Relaxed structures: Ta2NbSb

In Ta2NbSb, one Nb atom in 8 was replaced by Ti, Cr or Mo. All runs used one cell of 32 atoms, in which the atoms and the lattice relaxed.

Ti substituting for Nb in Ta2NbSb (P42/mmc), 1 in 8, relaxed in r2SCAN:
{"group": "I-4m2", "cell": {"a": 10.57, "c": 10.483}, "sites": [["Nb", "2b", 0, 0, 0.5], ["Nb", "2c", 0, 0.5, 0.25], ["Nb", "2d", 0, 0.5, 0.75], ["Nb", "4e", 0, 0, 0.2493], ["Nb", "4f", 0, 0.5, 0.5001], ["Sb", "8i", 0, 0.248, 0.8768], ["Sb", "8i", 0, 0.2498, 0.3757], ["Ta", "16j", 0.1251, 0.2503, 0.6258], ["Ta", "16j", 0.1257, 0.25, 0.1257], ["Ti", "2a", 0, 0, 0]]}

Ti substituting for Nb in Ta2NbSb (P42/mmc), 1 in 8, relaxed in PBEsol:
{"group": "I-4m2", "cell": {"a": 10.501, "c": 10.411}, "sites": [["Nb", "2b", 0, 0, 0.5], ["Nb", "2c", 0, 0.5, 0.25], ["Nb", "2d", 0, 0.5, 0.75], ["Nb", "4e", 0, 0, 0.2492], ["Nb", "4f", 0, 0.5, 0.5001], ["Sb", "8i", 0, 0.248, 0.8767], ["Sb", "8i", 0, 0.2498, 0.3756], ["Ta", "16j", 0.1252, 0.2503, 0.6258], ["Ta", "16j", 0.1257, 0.25, 0.1257], ["Ti", "2a", 0, 0, 0]]}

Cr substituting for Nb in Ta2NbSb (P42/mmc), 1 in 8, relaxed in r2SCAN:
{"group": "I-4m2", "cell": {"a": 10.541, "c": 10.45}, "sites": [["Cr", "2a", 0, 0, 0], ["Nb", "2b", 0, 0, 0.5], ["Nb", "2c", 0, 0.5, 0.25], ["Nb", "2d", 0, 0.5, 0.75], ["Nb", "4e", 0, 0, 0.2435], ["Nb", "4f", 0, 0.5, 0.5002], ["Sb", "8i", 0, 0.2478, 0.8766], ["Sb", "8i", 0, 0.2494, 0.375], ["Ta", "16j", 0.1254, 0.2493, 0.1248], ["Ta", "16j", 0.1254, 0.25, 0.6259]]}

Cr substituting for Nb in Ta2NbSb (P42/mmc), 1 in 8, relaxed in PBEsol:
{"group": "I-4m2", "cell": {"a": 10.474, "c": 10.38}, "sites": [["Cr", "2a", 0, 0, 0], ["Nb", "2b", 0, 0, 0.5], ["Nb", "2c", 0, 0.5, 0.25], ["Nb", "2d", 0, 0.5, 0.75], ["Nb", "4e", 0, 0, 0.2436], ["Nb", "4f", 0, 0.5, 0.5004], ["Sb", "8i", 0, 0.2477, 0.8766], ["Sb", "8i", 0, 0.2494, 0.375], ["Ta", "16j", 0.1253, 0.2501, 0.6259], ["Ta", "16j", 0.1253, 0.2494, 0.1248]]}

Mo substituting for Nb in Ta2NbSb (P42/mmc), 1 in 8, relaxed in r2SCAN:
{"group": "I-4m2", "cell": {"a": 10.549, "c": 10.489}, "sites": [["Mo", "2a", 0, 0, 0], ["Nb", "2b", 0, 0, 0.5], ["Nb", "2c", 0, 0.5, 0.25], ["Nb", "2d", 0, 0.5, 0.75], ["Nb", "4e", 0, 0, 0.2475], ["Nb", "4f", 0, 0.5, 0.5001], ["Sb", "8i", 0, 0.2498, 0.875], ["Sb", "8i", 0, 0.2498, 0.3747], ["Ta", "16j", 0.1252, 0.2495, 0.1246], ["Ta", "16j", 0.1255, 0.25, 0.6253]]}

Mo substituting for Nb in Ta2NbSb (P42/mmc), 1 in 8, relaxed in PBEsol:
{"group": "I-4m2", "cell": {"a": 10.481, "c": 10.418}, "sites": [["Mo", "2a", 0, 0, 0], ["Nb", "2b", 0, 0, 0.5], ["Nb", "2c", 0, 0.5, 0.25], ["Nb", "2d", 0, 0.5, 0.75], ["Nb", "4e", 0, 0, 0.2477], ["Nb", "4f", 0, 0.5, 0.5001], ["Sb", "8i", 0, 0.2498, 0.875], ["Sb", "8i", 0, 0.2499, 0.3747], ["Ta", "16j", 0.1252, 0.2494, 0.1246], ["Ta", "16j", 0.1254, 0.25, 0.6252]]}
